Monoclinic Cu2Mn2AsSb from first principles

The starting structure is that of CuMnAs (P4/nmm), with 1/2 of the As replaced by Sb in one ordered arrangement.

PBE: plane-wave DFT (GPAW), gave the structure
SevenNet-0: machine-learned potential, relaxed for itself

Computing times, on virtual CPUs of a shared server
Method | k-points | One run
PBE (GPAW) | 5×9×4 | 4.5 min on 8 CPUs
SevenNet-0 | n/a | under 1 s on 1 CPU
One run is the wall time to compute the 12-atom cell from scratch, at fixed geometry with those k-points, plus any analysis of its bands, orbitals and charges, which differs between methods.

The density of states is a broadened average over interpolated bands, and can be 20% or more from the value at the Fermi level itself. The formation energy's elemental references include antiferromagnetic fcc Mn. The spins were started parallel, and another order may lie lower. The k-mesh alone can make changes of about 3% in the density of states, so its trend here is hardly resolved.

The crystal is monoclinic (P21/m). Its primitive cell in extended XYZ format, in Å:
12
Lattice="6.4041 0 0.0046 0 -3.8851 0 0.1275 0 -7.7267" pbc="T T T"
Mn 5.422 -2.914 -3.105
Mn 1.11 -0.971 -4.617
Mn 5.122 -2.914 -6.528
Mn 1.41 -0.971 -1.194
Cu 3.164 -2.914 -4.768
Cu 3.367 -0.971 -2.954
Cu 3.294 -2.914 -1.024
Cu 3.237 -0.971 -6.698
As 1.517 -2.914 -2.907
As 5.014 -0.971 -4.815
Sb 1.4 -2.914 -6.799
Sb 5.132 -0.971 -0.923

At 0 K, SevenNet-0 finds a vibration that is very soft or unstable. In PBE it is unstable against its elements.

Property | PBE | SevenNet-0
Formation energy (eV/atom) | 0.073 | 0.024
Spin moment per atom (μB) | 1.23 | n/a
Volume per atom (Å³) | 16.02 | 15.88
Bulk modulus (GPa) | n/a | 54
Density of states within 0.4 eV of E_F (states/eV per atom) | 0.60 | n/a

It has no band gap in PBE, and the states at the Fermi level are mainly Mn d.